Relaxed structures: WMoGe2Si2

In WMoGe2Si2, a fraction x of the W atoms was replaced by Ta. Every composition used one cell of 12 atoms with 2 of these sites, and the atoms and the lattice relaxed.

TaWMo2Ge4Si4 (Imm2), relaxed in PBE (VASP):
{"group": "Imm2", "cell": {"a": 4.666, "b": 9.33, "c": 8.151}, "sites": [["Ge", "2a", 0, 0, 0.1639], ["Ge", "2b", 0, 0.5, 0.1647], ["Ge", "4d", 0, 0.2513, 0.3356], ["Mo", "4d", 0, 0.2495, 0.9958], ["Si", "2a", 0, 0, 0.8373], ["Si", "2b", 0, 0.5, 0.8354], ["Si", "4d", 0, 0.2519, 0.6641], ["Ta", "2a", 0, 0, 0.5034], ["W", "2b", 0, 0.5, 0.5043]]}
